Crystal record: Cd3Hg2Zn2Se7 (R3m)

Cd3Hg2Zn2Se7 was built from Cd3Hg2Zn2Te7 (R3m; itself made from HgTe by substitution) by replacing Te by Se.

How was it computed?
Structure relaxed by r2SCAN in our DFT code. Also run on that structure: the hybrid HSE06 (our DFT code).

Computing times, on virtual CPUs of a shared AMD EPYC server
Method | k-points | One run
r2SCAN (our DFT code) | 7×7×7 | 4.9 min on 4 CPUs
HSE06 (our DFT code) | 4×4×4 | 2.9 min on 8 CPUs
HISS (our DFT code) | 4×4×4 | 2.9 min on 8 CPUs
One run is the wall time to compute the 14-atom cell from scratch, at fixed geometry with those k-points, plus any analysis of its bands, orbitals and charges, which differs between methods.

Spin-orbit coupling is left out of the properties listed below, though the crystal holds Hg. For the thermal conductivity, force constants were fitted to randomly displaced supercells, with k-meshes of their own, for the phonons' Boltzmann equation with three-phonon, four-phonon and isotope scattering. The crystal is perfect, ordered and at its 0 K volume, and conduction and scattering by electrons are left out. With r2SCAN or PBEsol, half of about 90 measured crystals came within a fifth and nine in ten within a factor of 2, not counting the softest and most anharmonic, for which no value is given. Heat that tunnels between modes is added, by Wigner's formula. Where a gap was too narrow for Born charges, long-range dipole forces are left out, which in tests changed a value by up to about 10%. Where vibrations are sensitive to thermal motion, as here, PBEsol has typically come out a sixth too low. A random alloy can conduct several times less than an ordered one, and tens of times less if its masses differ widely. A learned potential lacks long-range dipole forces, and is typically 10 to 25% from DFT.

What does the calculation predict?
Property | r2SCAN | HSE06
Band gap (eV) | 0.36 | 0.84
Formation energy (eV/atom) | −0.615 | n/a
Volume per atom (Å³) | 27.24 | n/a
Mean lattice thermal conductivity at 300 K (W/(m K)) | 1.12 | n/a

In r2SCAN the valence edge is mainly Se p; the conduction edge is mainly Hg s, Se s and Cd s. Local-orbital vdW-DF2 in the program SIESTA disagrees on the band gap, giving 0.00 eV. vdW-DF2 typically makes a semiconductor's gap 1.0 eV too narrow. VdW-DF2 in the program VASP disagrees on the band gap, giving 0.00 eV.

What is known of its stability?
At 0 K, PBEsol in our DFT code finds no imaginary vibration at the zone centre.

Where are the atoms?
Trigonal, R3m (No. 160, hexagonal axes), with a = 4.244 Å, c = 73.369 Å
Zn 3a (0, 0, 0.8592), 3a (0, 0, 0.5688)
Cd 3a (0, 0, 0.9983), 3a (0, 0, 0.4308), 3a (0, 0, 0.1468)
Se 3a (0, 0, 0.0344), 3a (0, 0, 0.7511), 3a (0, 0, 0.4669), 3a (0, 0, 0.1829), 3a (0, 0, 0.8927), 3a (0, 0, 0.6021), 3a (0, 0, 0.3186)
Hg 3a (0, 0, 0.7149), 3a (0, 0, 0.2825)